Relaxed structures: Zr2PdSi2

One point defect at a time was put into Zr2PdSi2: Si vacancy; Pd-on-Si antisite; Pd vacancy. The perfect cell has 35 atoms. Its lattice was held, and the atoms relaxed.

A neutral Si vacancy in Zr2PdSi2 (Immm), 35-atom cell, relaxed in r2SCAN:
34
Lattice="0 0 -8.2496 1.9046 8.1082 4.1248 7.6183 -5.4055 0" pbc="T T T"
Zr 5.674 -2.687 -6.563
Zr 3.803 0.006 -5.802
Zr 7.625 -0.016 -5.821
Pd 7.62 -2.699 -4.125
Si 1.883 -1.189 -4.125
Si 5.703 -1.177 -4.125
Si 1.903 1.195 -4.125
Si 5.772 1.207 -4.125
Pd 3.839 2.7 -4.125
Pd 7.697 2.75 -4.125
Si 1.919 4.215 -4.125
Si 5.753 4.22 -4.125
Si 1.899 6.597 -4.125
Zr 3.803 0.006 -2.447
Zr 7.625 -0.016 -2.428
Zr 3.82 5.398 -2.441
Zr 5.674 -2.687 -1.687
Zr 1.938 2.704 -1.683
Zr 5.711 2.707 -1.687
Zr 9.52 2.695 -1.704
Si 7.615 -1.64 0
Si 3.766 -1.489 0
Pd 1.825 0.044 0
Pd 5.721 -0.002 0
Si 3.792 1.488 0
Si 7.617 1.517 0
Si 3.804 3.884 0
Si 7.622 3.899 0
Pd 1.878 5.408 0
Pd 5.703 5.405 0
Zr 1.938 2.704 1.683
Zr 5.711 2.707 1.687
Zr 9.52 2.695 1.704
Zr 3.82 5.398 2.441

A neutral Si vacancy in Zr2PdSi2 (Immm), 35-atom cell, relaxed in PBEsol:
34
Lattice="0 0 -8.1811 1.8954 8.0482 4.0906 7.5818 -5.3655 0" pbc="T T T"
Zr 5.647 -2.67 -6.506
Zr 3.789 0.005 -5.754
Zr 7.591 -0.019 -5.778
Pd 7.582 -2.678 -4.091
Si 1.872 -1.183 -4.091
Si 5.677 -1.17 -4.091
Si 1.895 1.191 -4.091
Si 5.755 1.207 -4.091
Pd 3.824 2.679 -4.091
Pd 7.673 2.741 -4.091
Si 1.91 4.174 -4.091
Si 5.724 4.186 -4.091
Si 1.889 6.543 -4.091
Zr 3.789 0.005 -2.427
Zr 7.591 -0.019 -2.403
Zr 3.798 5.358 -2.418
Zr 5.647 -2.67 -1.675
Zr 1.925 2.678 -1.67
Zr 5.683 2.686 -1.674
Zr 9.473 2.684 -1.698
Si 7.579 -1.629 0
Si 3.74 -1.47 0
Pd 5.693 -0.008 0
Pd 1.804 0.053 0
Si 3.775 1.471 0
Si 7.58 1.501 0
Si 3.785 3.858 0
Si 7.584 3.874 0
Pd 1.869 5.365 0
Pd 5.674 5.367 0
Zr 1.925 2.678 1.67
Zr 5.683 2.686 1.674
Zr 9.473 2.684 1.698
Zr 3.798 5.358 2.418

A neutral Pd-on-Si antisite in Zr2PdSi2 (Immm), 35-atom cell, relaxed in r2SCAN:
35
Lattice="0 0 -8.2496 1.9046 8.1082 4.1248 7.6183 -5.4055 0" pbc="T T T"
Zr 5.652 -2.695 -6.541
Zr 3.798 -0.005 -5.815
Zr 7.618 -0.008 -5.807
Pd 7.623 -2.702 -4.125
Si 1.905 -1.187 -4.125
Si 5.713 -1.184 -4.125
Si 1.896 1.185 -4.125
Si 5.673 1.171 -4.125
Pd 7.556 2.61 -4.125
Pd 3.801 2.708 -4.125
Si 1.899 4.248 -4.125
Si 5.718 4.195 -4.125
Si 1.907 6.632 -4.125
Zr 3.798 -0.005 -2.434
Zr 7.618 -0.008 -2.443
Zr 3.818 5.397 -2.443
Zr 5.652 -2.695 -1.708
Zr 1.978 2.719 -1.701
Zr 5.716 2.692 -1.684
Zr 9.515 2.694 -1.702
Pd 7.611 -3.765 0
Si 3.834 -1.541 0
Si 7.626 -1.448 0
Pd 1.958 -0.083 0
Pd 5.715 0.01 0
Si 3.804 1.51 0
Si 7.624 1.513 0
Si 3.822 3.892 0
Si 7.626 3.885 0
Pd 1.915 5.415 0
Pd 5.713 5.404 0
Zr 1.978 2.719 1.701
Zr 5.716 2.692 1.684
Zr 9.515 2.694 1.702
Zr 3.818 5.397 2.443

A neutral Pd-on-Si antisite in Zr2PdSi2 (Immm), 35-atom cell, relaxed in PBEsol:
35
Lattice="0 0 -8.1811 1.8954 8.0482 4.0906 7.5818 -5.3655 0" pbc="T T T"
Zr 5.631 -2.677 -6.49
Zr 3.782 -0.007 -5.769
Zr 7.582 -0.007 -5.761
Pd 7.586 -2.681 -4.091
Si 1.895 -1.18 -4.091
Si 5.685 -1.181 -4.091
Si 1.888 1.181 -4.091
Si 5.645 1.165 -4.091
Pd 7.521 2.592 -4.091
Pd 3.781 2.688 -4.091
Si 1.89 4.21 -4.091
Si 5.689 4.161 -4.091
Si 1.897 6.585 -4.091
Zr 3.782 -0.007 -2.412
Zr 7.582 -0.007 -2.42
Zr 3.798 5.357 -2.42
Zr 5.631 -2.677 -1.691
Zr 1.961 2.697 -1.686
Zr 5.688 2.673 -1.672
Zr 9.47 2.68 -1.695
Pd 7.576 -3.746 0
Si 3.818 -1.526 0
Si 7.589 -1.44 0
Pd 1.948 -0.083 0
Pd 5.689 0.013 0
Si 3.786 1.495 0
Si 7.59 1.501 0
Si 3.801 3.867 0
Si 7.587 3.862 0
Pd 1.906 5.376 0
Pd 5.685 5.364 0
Zr 1.961 2.697 1.686
Zr 5.688 2.673 1.672
Zr 9.47 2.68 1.695
Zr 3.798 5.357 2.42

A neutral Pd vacancy in Zr2PdSi2 (Immm), 35-atom cell, relaxed in r2SCAN:
{"group": "C2/m", "cell": {"a": 16.658, "b": 8.25, "c": 9.341, "beta": 112.14}, "sites": [["Pd", "4i", 0.0718, 0, 0.2146], ["Pd", "4i", 0.1412, 0.5, 0.9229], ["Pd", "4i", 0.216, 0, 0.6431], ["Si", "4i", 0.0107, 0.5, 0.258], ["Si", "4i", 0.0633, 0, 0.4694], ["Si", "4i", 0.08, 0, 0.9596], ["Si", "4i", 0.1329, 0.5, 0.1789], ["Si", "4i", 0.145, 0.5, 0.6632], ["Si", "4i", 0.2066, 0, 0.898], ["Si", "4i", 0.2238, 0, 0.3865], ["Zr", "4g", 0, 0.2977, 0], ["Zr", "8j", 0.0714, 0.2027, 0.7143], ["Zr", "8j", 0.1436, 0.2948, 0.4273], ["Zr", "8j", 0.2142, 0.2029, 0.1427]]}

A neutral Pd vacancy in Zr2PdSi2 (Immm), 35-atom cell, relaxed in PBEsol:
{"group": "C2/m", "cell": {"a": 16.537, "b": 8.181, "c": 9.288, "beta": 112.03}, "sites": [["Pd", "4i", 0.0718, 0, 0.2147], ["Pd", "4i", 0.141, 0.5, 0.9225], ["Pd", "4i", 0.2161, 0, 0.6431], ["Si", "4i", 0.0105, 0.5, 0.2612], ["Si", "4i", 0.0636, 0, 0.4694], ["Si", "4i", 0.0799, 0, 0.96], ["Si", "4i", 0.1327, 0.5, 0.1788], ["Si", "4i", 0.1426, 0.5, 0.6608], ["Si", "4i", 0.207, 0, 0.8981], ["Si", "4i", 0.2243, 0, 0.3864], ["Zr", "4g", 0, 0.2978, 0], ["Zr", "8j", 0.0713, 0.2027, 0.7144], ["Zr", "8j", 0.1437, 0.2939, 0.4271], ["Zr", "8j", 0.2147, 0.2031, 0.1433]]}
